Relaxed structures: GaAl5N4As2

Biaxial strain was applied to GaAl5N4As2 in the (0001) plane. Positive strain is tensile. The atoms and the rest of the lattice relaxed, so that the only stress is the imposed one.

GaAl5N4As2 (P3m1), -1.5% biaxial strain in the (0001) plane, relaxed in PBE (VASP):
{"group": "P3m1", "cell": {"a": 3.348, "c": 17.376}, "sites": [["Al", "1a", 0, 0, 0.6916], ["Al", "1a", 0, 0, 0.9699], ["Al", "1c", "2/3", "1/3", 0.1874], ["Al", "1c", "2/3", "1/3", 0.4745], ["Al", "1c", "2/3", "1/3", 0.8306], ["As", "1a", 0, 0, 0.5491], ["As", "1c", "2/3", "1/3", 0.0441], ["Ga", "1a", 0, 0, 0.331], ["N", "1a", 0, 0, 0.2156], ["N", "1a", 0, 0, 0.8601], ["N", "1c", "2/3", "1/3", 0.3653], ["N", "1c", "2/3", "1/3", 0.7207]]}

GaAl5N4As2 (P3m1), +1.5% biaxial strain in the (0001) plane, relaxed in PBE (VASP):
{"group": "P3m1", "cell": {"a": 3.45, "c": 17.063}, "sites": [["Al", "1a", 0, 0, 0.6933], ["Al", "1a", 0, 0, 0.971], ["Al", "1c", "2/3", "1/3", 0.1885], ["Al", "1c", "2/3", "1/3", 0.4754], ["Al", "1c", "2/3", "1/3", 0.8315], ["As", "1a", 0, 0, 0.5476], ["As", "1c", "2/3", "1/3", 0.0423], ["Ga", "1a", 0, 0, 0.3319], ["N", "1a", 0, 0, 0.215], ["N", "1a", 0, 0, 0.8592], ["N", "1c", "2/3", "1/3", 0.364], ["N", "1c", "2/3", "1/3", 0.7203]]}

GaAl5N4As2 (P3m1), +3% biaxial strain in the (0001) plane, relaxed in PBE (VASP):
{"group": "P3m1", "cell": {"a": 3.501, "c": 16.885}, "sites": [["Al", "1a", 0, 0, 0.6948], ["Al", "1a", 0, 0, 0.9716], ["Al", "1c", "2/3", "1/3", 0.1886], ["Al", "1c", "2/3", "1/3", 0.476], ["Al", "1c", "2/3", "1/3", 0.8322], ["As", "1a", 0, 0, 0.547], ["As", "1c", "2/3", "1/3", 0.041], ["Ga", "1a", 0, 0, 0.332], ["N", "1a", 0, 0, 0.2145], ["N", "1a", 0, 0, 0.8586], ["N", "1c", "2/3", "1/3", 0.3634], ["N", "1c", "2/3", "1/3", 0.7203]]}

GaAl5N4As2 (P3m1), +3% biaxial strain in the (0001) plane, other dimensions held, relaxed in PBE (VASP):
{"group": "P3m1", "cell": {"a": 3.501, "c": 17.226}, "sites": [["Al", "1a", 0, 0, 0.6934], ["Al", "1a", 0, 0, 0.9712], ["Al", "1c", "2/3", "1/3", 0.1884], ["Al", "1c", "2/3", "1/3", 0.4756], ["Al", "1c", "2/3", "1/3", 0.8315], ["As", "1a", 0, 0, 0.5467], ["As", "1c", "2/3", "1/3", 0.0412], ["Ga", "1a", 0, 0, 0.3319], ["N", "1a", 0, 0, 0.2153], ["N", "1a", 0, 0, 0.8596], ["N", "1c", "2/3", "1/3", 0.3645], ["N", "1c", "2/3", "1/3", 0.7207]]}
